Tetragonal SrNi4Cu8 from first principles

The starting structure is a calculated one from the Alexandria database (agm006074785).

Method
r2SCAN: meta-GGA DFT (our DFT code), gave the structure
PBEsol: plane-wave DFT (our DFT code), relaxed for itself
PET-OMat-S: machine-learned potential, relaxed for itself
HSE06: hybrid DFT (our DFT code), relaxed for itself

Computing times, on virtual CPUs of a shared AMD EPYC server
Method | k-points | One run
r2SCAN (our DFT code) | 7×7×7 | 1.7 min on 1 CPU
r2SCAN (VASP) | 7×7×7 | not given
PBEsol (our DFT code) | 7×7×7 | 64 s on 1 CPU
MS-B86bl (VASP) | 7×7×7 | not given
r2SCAN+rVV10 (our DFT code) | 7×7×7 | 47 s on 1 CPU
HSE06 (our DFT code) | 7×7×7 | 52 s on 16 CPUs
PET-OMat-S | n/a | under 1 s on 1 CPU
PBEsol+DMFT (w2dynamics) | 8×8×8 | not given
One run is the wall time to compute the 13-atom cell from scratch, at fixed geometry with those k-points, plus any analysis of its bands, orbitals and charges, which differs between methods. DMFT's k-points and times are for primitive cells, which can have fewer atoms, and one run covers its bands and all the iterations of its loop.

The properties listed below are for a state with no moment on Ni. HSE06 tends to make a metal's bands too wide and its moments too large, so a GGA is often nearer to measurement. The density of states is a broadened average over interpolated bands, and can be 20% or more from the value at the Fermi level itself. The k-mesh alone can make changes of about 3% in the density of states, so its trend here is hardly resolved.

Properties
Method | Formation energy (eV/atom) | Bulk modulus (GPa) | Density of states within 0.4 eV of E_F (states/eV per atom) | Shear modulus (GPa)
r2SCAN | 0.014 | n/a | 0.60 | n/a
PBEsol | −0.001 | 135 | 0.63 | 56
PET-OMat-S | −0.014 | 116 | n/a | 45
HSE06 | 0.044 | n/a | 0.32 | n/a

Stability
At 0 K, PBEsol finds no imaginary vibration at the zone centre.

Structure
The crystal is tetragonal (I4/mmm). Its primitive cell in extended XYZ format, in Å:
13
Lattice="-4.2151 4.2151 2.3596 4.2151 -4.2151 2.3596 4.2151 4.2151 -2.3596" pbc="T T T"
Ni 2.108 2.108 1.18
Ni -2.108 2.108 1.18
Ni 2.108 2.108 -1.18
Ni 2.108 -2.108 1.18
Cu 2.986 0 0
Cu 5.444 0 0
Cu 0 2.986 0
Cu 0 5.444 0
Cu 2.208 4.215 0
Cu 2.007 0 2.36
Cu 4.215 2.208 0
Cu 0 2.007 2.36
Sr 0 0 0